Orthorhombic Cs3RbNi2Bi4 from first principles

This crystal was built from Cs2PdBi2 (Cmcm) by replacing Pd by Ni, then replacing 25% of the Cs by Rb in an ordered pattern.

How was it computed?
r2SCAN: meta-GGA DFT (VASP), gave the structure
HSE06: hybrid DFT (VASP), at the r2SCAN geometry
PBEsol: plane-wave DFT (VASP), relaxed for itself
PET-OMat-S+D3(BJ): machine-learned potential, relaxed for itself

Computing times, on virtual CPUs of a shared AMD EPYC server
Method | k-points | One run
r2SCAN (VASP) | 4×4×4 | not given
r2SCAN (GPAW) | 4×4×4 | 33 min on 8 CPUs
PBEsol (VASP) | 4×4×4 | not given
HSE06 (VASP) | 2×2×2 | not given
PET-OMat-S+D3(BJ) | n/a | under 1 s on 1 CPU
One run is the wall time to compute the 10-atom cell from scratch, at fixed geometry with those k-points, plus any analysis of its bands, orbitals and charges, which differs between methods.

The properties listed below are for a state with no moment on Ni. Spin-orbit coupling is left out of the properties listed below, though the crystal holds Bi.

What does the calculation predict?
Property | r2SCAN | HSE06 | PBEsol | PET-OMat-S+D3(BJ)
Band gap (eV) | 0.31 | 0.91 | 0.03 | n/a
Formation energy (eV/atom) | −0.330 | n/a | −0.238 | −0.169
Volume per atom (Å³) | 38.85 | n/a | 36.87 | 37.17
Harmonic-mean electron mass (m_e) | 0.312 | n/a | n/a | n/a

In r2SCAN the gap is nearly direct; the valence edge is mainly Ni d.

What is known of its stability?
At 0 K, PET-OMat-S+D3(BJ) finds almost no stiffness against one strain. Its r2SCAN energy of mixing from Cs2NiBi2 and Rb2NiBi2 in the Cmcm structure is −4 meV/atom.

Where are the atoms?
Orthorhombic, Amm2 (No. 38), with a = 6.731 Å, b = 7.871 Å, c = 14.665 Å
Ni 4c (0.248, 0, 0.0002)
Rb 2b (1/2, 0, 0.1929)
Cs 2a (0, 0, 0.8033), 2b (1/2, 0, 0.6170), 2a (0, 0, 0.3837)
Bi 4e (1/2, 0.312, 0.4086), 4d (0, 0.188, 0.0927)